Relaxed structures: HfZrAg2

In HfZrAg2, every Ag atom was replaced by Li, Cu, Au or Hg. Each began in the structure of HfZrAg2, and the atoms and the lattice relaxed within its symmetry.

HfZrAg2 (P4mm), relaxed in WC (GPAW):
{"group": "P4mm", "cell": {"a": 3.429, "c": 6.517}, "sites": [["Ag", "1a", 0, 0, 0.5308], ["Ag", "1b", 0.5, 0.5, 0.7595], ["Hf", "1a", 0, 0, 0.9988], ["Zr", "1b", 0.5, 0.5, 0.2854]]}

HfZrAg2 (P4mm), relaxed in r2SCAN+SOC (our DFT code):
{"group": "P4mm", "cell": {"a": 3.453, "c": 6.584}, "sites": [["Ag", "1a", 0, 0, 0.5321], ["Ag", "1b", 0.5, 0.5, 0.7595], ["Hf", "1a", 0, 0, 0.9981], ["Zr", "1b", 0.5, 0.5, 0.2848]]}

HfZrAg2 (P4mm), relaxed in rev-vdW-DF2 (CP2K):
{"group": "P4mm", "cell": {"a": 3.456, "c": 6.618}, "sites": [["Ag", "1a", 0, 0, 0.5313], ["Ag", "1b", 0.5, 0.5, 0.7604], ["Hf", "1a", 0, 0, 0.9993], ["Zr", "1b", 0.5, 0.5, 0.2836]]}

HfZrLi2 (P4mm), relaxed in PBEsol (our DFT code):
{"group": "P4mm", "cell": {"a": 3.088, "c": 8.751}, "sites": [["Hf", "1a", 0, 0, 0.0229], ["Li", "1a", 0, 0, 0.5348], ["Li", "1b", 0.5, 0.5, 0.7583], ["Zr", "1b", 0.5, 0.5, 0.2585]]}

HfZrLi2 (P4mm), relaxed in WC (GPAW):
{"group": "P4mm", "cell": {"a": 3.079, "c": 8.914}, "sites": [["Hf", "1a", 0, 0, 0.0246], ["Li", "1a", 0, 0, 0.531], ["Li", "1b", 0.5, 0.5, 0.761], ["Zr", "1b", 0.5, 0.5, 0.2579]]}

HfZrLi2 (P4mm), relaxed in r2SCAN+SOC (our DFT code):
{"group": "P4mm", "cell": {"a": 3.132, "c": 8.786}, "sites": [["Hf", "1a", 0, 0, 0.0225], ["Li", "1a", 0, 0, 0.5374], ["Li", "1b", 0.5, 0.5, 0.7572], ["Zr", "1b", 0.5, 0.5, 0.2573]]}

HfZrLi2 (P4mm), relaxed in HSE06 (our DFT code):
{"group": "P4mm", "cell": {"a": 3.145, "c": 8.773}, "sites": [["Hf", "1a", 0, 0, 0.0248], ["Li", "1a", 0, 0, 0.5363], ["Li", "1b", 0.5, 0.5, 0.7554], ["Zr", "1b", 0.5, 0.5, 0.258]]}

HfZrLi2 (P4mm), relaxed in rev-vdW-DF2 (CP2K):
{"group": "P4mm", "cell": {"a": 3.127, "c": 8.808}, "sites": [["Hf", "1a", 0, 0, 0.0227], ["Li", "1a", 0, 0, 0.5364], ["Li", "1b", 0.5, 0.5, 0.756], ["Zr", "1b", 0.5, 0.5, 0.2594]]}

HfZrCu2 (P4mm), relaxed in WC (GPAW):
{"group": "P4mm", "cell": {"a": 3.254, "c": 6.308}, "sites": [["Cu", "1a", 0, 0, 0.5484], ["Cu", "1b", 0.5, 0.5, 0.7428], ["Hf", "1a", 0, 0, 0.9828], ["Zr", "1b", 0.5, 0.5, 0.3004]]}

HfZrCu2 (P4mm), relaxed in r2SCAN+SOC (our DFT code):
{"group": "P4mm", "cell": {"a": 3.277, "c": 6.325}, "sites": [["Cu", "1a", 0, 0, 0.5496], ["Cu", "1b", 0.5, 0.5, 0.7435], ["Hf", "1a", 0, 0, 0.9814], ["Zr", "1b", 0.5, 0.5, 0.3]]}

HfZrCu2 (P4mm), relaxed in rev-vdW-DF2 (CP2K):
{"group": "P4mm", "cell": {"a": 3.297, "c": 6.322}, "sites": [["Cu", "1a", 0, 0, 0.5469], ["Cu", "1b", 0.5, 0.5, 0.746], ["Hf", "1a", 0, 0, 0.9816], ["Zr", "1b", 0.5, 0.5, 0.3]]}

HfZrAu2 (P4mm), relaxed in WC (GPAW):
{"group": "P4mm", "cell": {"a": 3.496, "c": 6.303}, "sites": [["Au", "1a", 0, 0, 0.5169], ["Au", "1b", 0.5, 0.5, 0.7728], ["Hf", "1a", 0, 0, 0.9937], ["Zr", "1b", 0.5, 0.5, 0.2912]]}

HfZrAu2 (P4mm), relaxed in rev-vdW-DF2 (CP2K):
{"group": "P4mm", "cell": {"a": 3.517, "c": 6.331}, "sites": [["Au", "1a", 0, 0, 0.5181], ["Au", "1b", 0.5, 0.5, 0.7732], ["Hf", "1a", 0, 0, 0.9921], ["Zr", "1b", 0.5, 0.5, 0.291]]}

HfZrHg2 (P4mm), unstable to distortion according to a learned potential, relaxed in PBEsol (our DFT code):
{"group": "P4mm", "cell": {"a": 3.63, "c": 6.322}, "sites": [["Hf", "1a", 0, 0, 0.008], ["Hg", "1a", 0, 0, 0.5182], ["Hg", "1b", 0.5, 0.5, 0.7709], ["Zr", "1b", 0.5, 0.5, 0.2775]]}

HfZrHg2 (P4mm), unstable to distortion according to a learned potential, relaxed in WC (GPAW):
{"group": "P4mm", "cell": {"a": 3.639, "c": 6.356}, "sites": [["Hf", "1a", 0, 0, 0.0101], ["Hg", "1a", 0, 0, 0.5174], ["Hg", "1b", 0.5, 0.5, 0.7714], ["Zr", "1b", 0.5, 0.5, 0.2756]]}

HfZrHg2 (P4mm), unstable to distortion according to a learned potential, relaxed in r2SCAN+SOC (our DFT code):
{"group": "P4mm", "cell": {"a": 3.664, "c": 6.323}, "sites": [["Hf", "1a", 0, 0, 0.0054], ["Hg", "1a", 0, 0, 0.5186], ["Hg", "1b", 0.5, 0.5, 0.7713], ["Zr", "1b", 0.5, 0.5, 0.2792]]}

HfZrHg2 (P4mm), unstable to distortion according to a learned potential, relaxed in HSE06 (our DFT code):
{"group": "P4mm", "cell": {"a": 3.645, "c": 6.471}, "sites": [["Hf", "1a", 0, 0, 0.0094], ["Hg", "1a", 0, 0, 0.5203], ["Hg", "1b", 0.5, 0.5, 0.7683], ["Zr", "1b", 0.5, 0.5, 0.2764]]}

HfZrHg2 (P4mm), unstable to distortion according to a learned potential, relaxed in rev-vdW-DF2 (CP2K):
{"group": "P4mm", "cell": {"a": 3.676, "c": 6.416}, "sites": [["Hf", "1a", 0, 0, 0.0092], ["Hg", "1a", 0, 0, 0.5167], ["Hg", "1b", 0.5, 0.5, 0.7731], ["Zr", "1b", 0.5, 0.5, 0.2755]]}

HfZrLi2 (P4mm), held on the lattice of HfZrAg2, relaxed in r2SCAN (our DFT code):
{"group": "P4mm", "cell": {"a": 3.456, "c": 6.584}, "sites": [["Hf", "1a", 0, 0, 0.0052], ["Li", "1a", 0, 0, 0.5481], ["Li", "1b", 0.5, 0.5, 0.7426], ["Zr", "1b", 0.5, 0.5, 0.2786]]}

HfZrLi2 (P4mm), held on the lattice of HfZrAg2, relaxed in PBEsol (our DFT code):
{"group": "P4mm", "cell": {"a": 3.423, "c": 6.519}, "sites": [["Hf", "1a", 0, 0, 0.0063], ["Li", "1a", 0, 0, 0.5475], ["Li", "1b", 0.5, 0.5, 0.7423], ["Zr", "1b", 0.5, 0.5, 0.2784]]}

HfZrLi2 (P4mm), held on the lattice of HfZrAg2, relaxed in WC (GPAW):
{"group": "P4mm", "cell": {"a": 3.429, "c": 6.518}, "sites": [["Hf", "1a", 0, 0, 0.0075], ["Li", "1a", 0, 0, 0.5471], ["Li", "1b", 0.5, 0.5, 0.7425], ["Zr", "1b", 0.5, 0.5, 0.2775]]}

HfZrLi2 (P4mm), held on the lattice of HfZrAg2, relaxed in r2SCAN+SOC (our DFT code):
{"group": "P4mm", "cell": {"a": 3.453, "c": 6.584}, "sites": [["Hf", "1a", 0, 0, 0.0049], ["Li", "1a", 0, 0, 0.5483], ["Li", "1b", 0.5, 0.5, 0.7431], ["Zr", "1b", 0.5, 0.5, 0.2781]]}

HfZrLi2 (P4mm), held on the lattice of HfZrAg2, relaxed in HSE06 (our DFT code):
{"group": "P4mm", "cell": {"a": 3.459, "c": 6.638}, "sites": [["Hf", "1a", 0, 0, 0.0066], ["Li", "1a", 0, 0, 0.5481], ["Li", "1b", 0.5, 0.5, 0.7415], ["Zr", "1b", 0.5, 0.5, 0.2783]]}

HfZrLi2 (P4mm), held on the lattice of HfZrAg2, relaxed in rev-vdW-DF2 (CP2K):
{"group": "P4mm", "cell": {"a": 3.456, "c": 6.618}, "sites": [["Hf", "1a", 0, 0, 0.0066], ["Li", "1a", 0, 0, 0.5483], ["Li", "1b", 0.5, 0.5, 0.7413], ["Zr", "1b", 0.5, 0.5, 0.2783]]}
